LiInAsI (P3m1)

LiInAsI was modelled from LiGaAsI (P3m1; itself made from LiCrS2 by substitution) by replacing Ga by In.

We optimised the atoms and lattice with plane-wave PBE+D3(BJ) in GPAW, keeping the symmetry. We then ran G0W0@LDA (ABINIT) and r2SCAN+rVV10 (VASP) on the result. For comparison we relaxed it with the machine-learned potential MACE-MPA-0+D3(BJ).

Computing times, on virtual CPUs of a shared server
Method | k-points | One run
PBE+D3(BJ) (GPAW) | 8×8×4 | 51 s on 2 CPUs
r2SCAN+rVV10 (VASP) | 8×8×4 | not given
HSE06@PBE (GPAW) | 4×4×2 | 41 s on 1 CPU
G0W0@LDA (ABINIT) | 4×4×2 | not given
MACE-MPA-0+D3(BJ) | n/a | under 1 s on 1 CPU
One run is the wall time to compute the 4-atom cell from scratch, at fixed geometry with those k-points, plus any analysis of its bands, orbitals and charges, which differs between methods.

A machine-learned potential finds that this structure, once disturbed, distorts and gains at least 87 meV per atom. The G0W0@LDA k-mesh misses a band edge, which was reached by a step of 0.48 eV along the PBE+D3(BJ) bands. Spin-orbit coupling is left out of the properties listed below, though the crystal holds I. The formation energy's elemental references include the I2 molecule.

The crystal is trigonal (P3m1). Its primitive cell in extended XYZ format, in Å:
4
Lattice="4.1735 0 0 -2.0868 3.6144 0 0 0 7.0038" pbc="T T T"
Li 0 0 3.463
In 0 0 6.499
As 2.087 1.205 5.46
I 0 2.41 2.088

At 0 K, PBE+D3(BJ) finds a vibration that is very soft or unstable.

Property | Method and value
Band gap (eV) | PBE+D3(BJ) gives 0.48, G0W0@LDA gives 0.85, r2SCAN+rVV10 gives 0.74
Formation energy (eV/atom) | PBE+D3(BJ) gives −0.611, MACE-MPA-0+D3(BJ) gives −0.622
Volume per atom (Å³) | PBE+D3(BJ) gives 26.41, MACE-MPA-0+D3(BJ) gives 25.48
Highest TO phonon at Γ (cm⁻¹) | PBE+D3(BJ) gives 289, MACE-MPA-0+D3(BJ) gives 288

In PBE+D3(BJ) the gap is indirect; the valence edge is mainly As p.